Relaxed structures: K2PdF4

Films of K2PdF4 with (110) faces were cut to different thicknesses. Each has the bulk's composition, and bare surfaces. The in-plane lattice was held at the bulk's, and all atoms relaxed.

K2PdF4 (C2/m), relaxed in HSE06 (VASP):
{"group": "C2/m", "cell": {"a": 9.968, "b": 6.008, "c": 4.237, "beta": 93.44}, "sites": [["F", "8j", 0.1106, 0.234, 0.2131], ["K", "4i", 0.1555, 0.5, 0.7202], ["Pd", "2a", 0, 0, 0]]}

K2PdF4 (C2/m), relaxed in PBEsol (VASP):
{"group": "C2/m", "cell": {"a": 9.574, "b": 5.883, "c": 4.29, "beta": 92.36}, "sites": [["F", "8j", 0.1085, 0.2392, 0.2193], ["K", "4i", 0.1528, 0.5, 0.7232], ["Pd", "2a", 0, 0, 0]]}

K2PdF4 (C2/m), relaxed in r2SCAN (VASP):
{"group": "C2/m", "cell": {"a": 9.447, "b": 5.915, "c": 4.281, "beta": 91.07}, "sites": [["F", "8j", 0.1078, 0.2396, 0.2214], ["K", "4i", 0.1516, 0.5, 0.7204], ["Pd", "2a", 0, 0, 0]]}

K2PdF4 (C2/m), relaxed in LDA (SIESTA) (doubtful: it relaxed to a cell whose proportions differ from the given one's by over 8%):
{"group": "C2/m", "cell": {"a": 9.118, "b": 5.749, "c": 4.199, "beta": 90.48}, "sites": [["F", "8j", 0.1077, 0.2437, 0.2243], ["K", "4i", 0.1516, 0.5, 0.7216], ["Pd", "2a", 0, 0, 0]]}

The (110) surface of K2PdF4 (C2/m), 5.0 Å film, relaxed in HSE06 (VASP):
7
Lattice="4.241 -0.0343 0 -0.2494 5.8098 0 0 0 16.5003" pbc="T T F"
F 0.544 3.653 6.43
K 1.331 0.402 6.578
F 3.468 1.42 7.608
Pd -0.026 3.192 8.25
F 0.721 4.929 8.893
K 3.107 0.137 9.922
F 3.646 2.696 10.07

The (110) surface of K2PdF4 (C2/m), 5.0 Å film, relaxed in PBEsol (VASP):
7
Lattice="4.2904 0.0027 0 -0.2009 5.6151 0 0 0 16.5003" pbc="T T F"
F 0.674 3.444 6.443
K 1.332 0.451 6.608
F 3.479 1.388 7.623
Pd 0.002 3.086 8.25
F 0.815 4.786 8.877
K 3.163 0.108 9.892
F 3.62 2.731 10.057

The (110) surface of K2PdF4 (C2/m), 5.0 Å film, relaxed in r2SCAN (VASP):
7
Lattice="4.2812 0.0445 0 -0.1457 5.5705 0 0 0 16.5003" pbc="T T F"
F 0.786 3.34 6.45
K 1.348 0.449 6.58
F 3.472 1.402 7.639
Pd 0.032 3.062 8.25
F 0.873 4.768 8.861
K 3.143 0.149 9.92
F 3.559 2.829 10.051

The (110) surface of K2PdF4 (C2/m), 5.0 Å film, relaxed in LDA (SIESTA):
7
Lattice="4.1993 0.062 0 -0.1184 5.3893 0 0 0 16.5003" pbc="T T F"
F 0.886 3.185 6.512
K 1.344 0.426 6.636
F 3.42 1.347 7.636
Pd 0.045 2.963 8.25
F 0.869 4.641 8.864
K 3.063 0.173 9.865
F 3.403 2.803 9.989

The (110) surface of K2PdF4 (C2/m), 10.0 Å film, relaxed in HSE06 (VASP):
14
Lattice="4.241 -0.0343 0 -0.2494 5.8098 0 0 0 21.5131" pbc="T T F"
F 0.694 3.627 6.363
K 1.308 0.479 6.539
F 3.422 1.524 7.52
Pd -0.075 3.299 8.127
F 0.744 4.975 8.797
F 3.373 2.98 9.922
K 3.174 0.302 9.996
K 1.238 3.429 11.517
F 1.04 0.751 11.591
F 3.419 4.566 12.717
Pd 0.246 0.466 13.386
F 0.991 2.207 13.993
K 3.105 3.253 14.974
F 3.718 0.104 15.15

The (110) surface of K2PdF4 (C2/m), 10.0 Å film, relaxed in PBEsol (VASP):
14
Lattice="4.2904 0.0027 0 -0.2009 5.6151 0 0 0 21.5131" pbc="T T F"
F 0.786 3.397 6.437
K 1.32 0.479 6.627
F 3.443 1.456 7.585
Pd -0.034 3.152 8.19
F 0.844 4.789 8.856
K 3.237 0.283 10.025
F 3.414 2.946 9.967
F 1.083 0.699 11.546
K 1.26 3.362 11.488
F 3.452 4.471 12.657
Pd 0.241 0.49 13.324
F 1.054 2.188 13.928
K 3.177 3.166 14.886
F 3.711 0.247 15.076

The (110) surface of K2PdF4 (C2/m), 10.0 Å film, relaxed in r2SCAN (VASP):
14
Lattice="4.2812 0.0445 0 -0.1457 5.5705 0 0 0 21.5131" pbc="T T F"
F 0.895 3.294 6.441
K 1.375 0.431 6.599
F 3.478 1.432 7.589
Pd 0.032 3.089 8.191
F 0.932 4.727 8.859
K 3.233 0.289 10.029
F 3.432 2.962 9.965
F 1.091 0.699 11.548
K 1.29 3.372 11.484
F 3.445 4.505 12.654
Pd 0.21 0.528 13.322
F 1.045 2.229 13.924
K 3.148 3.23 14.914
F 3.628 0.367 15.072

The (110) surface of K2PdF4 (C2/m), 10.0 Å film, relaxed in LDA (SIESTA):
14
Lattice="4.1993 0.062 0 -0.1184 5.3893 0 0 0 21.5131" pbc="T T F"
F 1.011 3.111 6.596
K 1.412 0.365 6.751
F 3.47 1.337 7.681
Pd 0.087 2.949 8.288
F 0.97 4.559 8.963
F 3.359 2.878 10.008
K 3.19 0.28 10.063
K 1.263 3.282 11.45
F 1.093 0.684 11.505
F 3.364 4.392 12.55
Pd 0.166 0.551 13.225
F 0.983 2.225 13.832
K 3.041 3.198 14.762
F 3.441 0.451 14.917

The (110) surface of K2PdF4 (C2/m), 15.0 Å film, relaxed in HSE06 (VASP):
21
Lattice="4.241 -0.0343 0 -0.2494 5.8098 0 0 0 26.5259" pbc="T T F"
F 0.736 3.631 6.314
K 1.334 0.489 6.481
F 3.449 1.536 7.461
Pd -0.052 3.312 8.07
F 0.759 4.99 8.738
K 3.189 0.325 9.918
F 3.379 3.004 9.861
F 1.074 0.778 11.509
K 1.231 3.483 11.474
F 3.359 4.683 12.614
Pd 0.197 0.574 13.263
F 1.027 2.24 13.912
F 3.562 0.335 15.017
K 3.156 3.44 15.052
K 1.446 0.788 16.608
F 1.008 3.919 16.665
F 3.627 1.933 17.788
Pd 0.197 3.645 18.455
F 0.937 5.387 19.065
K 3.302 0.624 20.045
F 3.65 3.292 20.212

The (110) surface of K2PdF4 (C2/m), 15.0 Å film, relaxed in PBEsol (VASP):
21
Lattice="4.2904 0.0027 0 -0.2009 5.6151 0 0 0 26.5259" pbc="T T F"
F 0.72 3.508 6.399
K 1.269 0.586 6.592
F 3.392 1.556 7.556
Pd -0.076 3.248 8.161
F 0.812 4.883 8.817
F 3.397 3.025 9.949
K 3.204 0.352 9.977
F 1.066 0.73 11.504
K 1.237 3.419 11.5
F 3.384 4.555 12.621
Pd 0.205 0.556 13.263
F 1.115 2.176 13.905
F 3.634 0.386 15.022
K 3.262 3.311 15.026
K 1.496 0.763 16.549
F 1.102 3.705 16.576
F 3.687 1.847 17.709
Pd 0.285 3.48 18.365
F 1.107 5.175 18.97
K 3.431 0.529 19.934
F 3.779 3.223 20.127

The (110) surface of K2PdF4 (C2/m), 15.0 Å film, relaxed in r2SCAN (VASP):
21
Lattice="4.2812 0.0445 0 -0.1457 5.5705 0 0 0 26.5259" pbc="T T F"
F 0.882 3.27 6.417
K 1.365 0.408 6.575
F 3.469 1.411 7.569
Pd 0.031 3.064 8.173
F 0.939 4.7 8.835
K 3.241 0.263 9.993
F 3.445 2.937 9.954
F 1.113 0.68 11.509
K 1.3 3.363 11.492
F 3.421 4.547 12.61
Pd 0.21 0.554 13.263
F 1.134 2.176 13.915
F 3.587 0.473 15.017
K 3.255 3.36 15.034
K 1.46 0.89 16.533
F 1.11 3.786 16.572
F 3.616 2.023 17.691
Pd 0.243 3.615 18.353
F 1.086 5.312 18.957
K 3.336 0.745 19.951
F 3.673 3.453 20.109

The (110) surface of K2PdF4 (C2/m), 15.0 Å film, relaxed in LDA (SIESTA):
21
Lattice="4.1993 0.062 0 -0.1184 5.3893 0 0 0 26.5259" pbc="T T F"
F 1.052 3.063 6.669
K 1.456 0.314 6.822
F 3.514 1.289 7.752
Pd 0.136 2.898 8.364
F 1.022 4.507 9.036
K 3.239 0.227 10.118
F 3.416 2.826 10.088
F 1.15 0.632 11.56
K 1.318 3.239 11.552
F 3.388 4.39 12.605
Pd 0.208 0.537 13.263
F 1.109 2.135 13.921
F 3.465 0.504 14.965
K 3.18 3.287 14.974
K 1.377 0.909 16.408
F 1.081 3.7 16.437
F 3.476 2.019 17.49
Pd 0.162 3.565 18.162
F 0.983 5.236 18.774
K 3.16 0.822 19.704
F 3.446 3.462 19.857
